Relaxed structures: AlB3N3P

A uniaxial stress strained AlB3N3P along [001]. Positive strain is tensile. Indices refer to the conventional cell of the ordered crystal (Cm). The atoms and the rest of the lattice relaxed, so that the only stress is the imposed one.

AlB3N3P (Cm), relaxed in LDA (VASP):
{"group": "Cm", "cell": {"a": 19.813, "b": 2.67, "c": 5.177, "beta": 102.71}, "sites": [["Al", "2a", 0.2178, 0.5, 0.3399], ["Al", "2a", 0.3799, 0.5, 0.21], ["B", "2a", 0.0968, 0, 0.39], ["B", "2a", 0.1415, 0.5, 0.8992], ["B", "2a", 0.2574, 0, 0.9787], ["B", "2a", 0.3926, 0, 0.7218], ["B", "2a", 0.4943, 0, 0.1541], ["B", "2a", 0.4966, 0.5, 0.606], ["N", "2a", 0.0176, 0, 0.3274], ["N", "2a", 0.1299, 0.5, 0.4161], ["N", "2a", 0.1781, 0, 0.9549], ["N", "2a", 0.2845, 0.5, 0.1262], ["N", "2a", 0.4162, 0, 0.0337], ["N", "2a", 0.4167, 0.5, 0.5921], ["P", "2a", 0.042, 0.5, 0.8467], ["P", "2a", 0.2882, 0, 0.6533]]}

AlB3N3P (Cm), -0.5% uniaxial strain along [001], relaxed in LDA (VASP):
{"group": "Cm", "cell": {"a": 19.824, "b": 2.672, "c": 5.15, "beta": 102.68}, "sites": [["Al", "2a", 0.2175, 0.5, 0.3393], ["Al", "2a", 0.3798, 0.5, 0.2098], ["B", "2a", 0.0968, 0, 0.391], ["B", "2a", 0.1415, 0.5, 0.8974], ["B", "2a", 0.2575, 0, 0.9783], ["B", "2a", 0.3927, 0, 0.7216], ["B", "2a", 0.4944, 0, 0.154], ["B", "2a", 0.4966, 0.5, 0.6065], ["N", "2a", 0.0177, 0, 0.3273], ["N", "2a", 0.1298, 0.5, 0.4185], ["N", "2a", 0.1781, 0, 0.9555], ["N", "2a", 0.2845, 0.5, 0.1261], ["N", "2a", 0.4162, 0, 0.034], ["N", "2a", 0.4167, 0.5, 0.592], ["P", "2a", 0.042, 0.5, 0.8465], ["P", "2a", 0.2882, 0, 0.6521]]}

AlB3N3P (Cm), -1% uniaxial strain along [001], relaxed in LDA (VASP):
{"group": "Cm", "cell": {"a": 19.834, "b": 2.674, "c": 5.125, "beta": 102.62}, "sites": [["Al", "2a", 0.2173, 0.5, 0.3394], ["Al", "2a", 0.3797, 0.5, 0.2099], ["B", "2a", 0.0967, 0, 0.3915], ["B", "2a", 0.1414, 0.5, 0.8949], ["B", "2a", 0.2575, 0, 0.978], ["B", "2a", 0.3928, 0, 0.7216], ["B", "2a", 0.4944, 0, 0.1541], ["B", "2a", 0.4967, 0.5, 0.607], ["N", "2a", 0.0178, 0, 0.3272], ["N", "2a", 0.1299, 0.5, 0.4208], ["N", "2a", 0.1781, 0, 0.9554], ["N", "2a", 0.2844, 0.5, 0.1261], ["N", "2a", 0.4162, 0, 0.0345], ["N", "2a", 0.4168, 0.5, 0.5921], ["P", "2a", 0.042, 0.5, 0.8464], ["P", "2a", 0.2883, 0, 0.6511]]}

AlB3N3P (Cm), -1.5% uniaxial strain along [001], relaxed in LDA (VASP):
{"group": "Cm", "cell": {"a": 19.845, "b": 2.676, "c": 5.099, "beta": 102.64}, "sites": [["Al", "2a", 0.2168, 0.5, 0.3377], ["Al", "2a", 0.3796, 0.5, 0.2095], ["B", "2a", 0.0966, 0, 0.3934], ["B", "2a", 0.1414, 0.5, 0.8892], ["B", "2a", 0.2577, 0, 0.9773], ["B", "2a", 0.3928, 0, 0.7212], ["B", "2a", 0.4945, 0, 0.1545], ["B", "2a", 0.4967, 0.5, 0.6079], ["N", "2a", 0.0178, 0, 0.3277], ["N", "2a", 0.13, 0.5, 0.427], ["N", "2a", 0.1782, 0, 0.9558], ["N", "2a", 0.2845, 0.5, 0.1258], ["N", "2a", 0.4163, 0, 0.0349], ["N", "2a", 0.4169, 0.5, 0.5921], ["P", "2a", 0.042, 0.5, 0.8468], ["P", "2a", 0.2882, 0, 0.6493]]}

AlB3N3P (Cm), -1.5% uniaxial strain along [001], other dimensions held, relaxed in LDA (VASP):
{"group": "Cm", "cell": {"a": 19.8, "b": 2.669, "c": 5.099, "beta": 102.54}, "sites": [["Al", "2a", 0.2125, 0.5, 0.32], ["Al", "2a", 0.3792, 0.5, 0.2068], ["B", "2a", 0.0974, 0, 0.42], ["B", "2a", 0.1423, 0.5, 0.8261], ["B", "2a", 0.2582, 0, 0.9719], ["B", "2a", 0.392, 0, 0.7184], ["B", "2a", 0.4952, 0, 0.1567], ["B", "2a", 0.4957, 0.5, 0.609], ["N", "2a", 0.0188, 0, 0.3312], ["N", "2a", 0.1321, 0.5, 0.4994], ["N", "2a", 0.1789, 0, 0.9554], ["N", "2a", 0.2845, 0.5, 0.1214], ["N", "2a", 0.4164, 0.5, 0.5895], ["N", "2a", 0.4169, 0, 0.0338], ["P", "2a", 0.043, 0.5, 0.8517], ["P", "2a", 0.2867, 0, 0.6388]]}
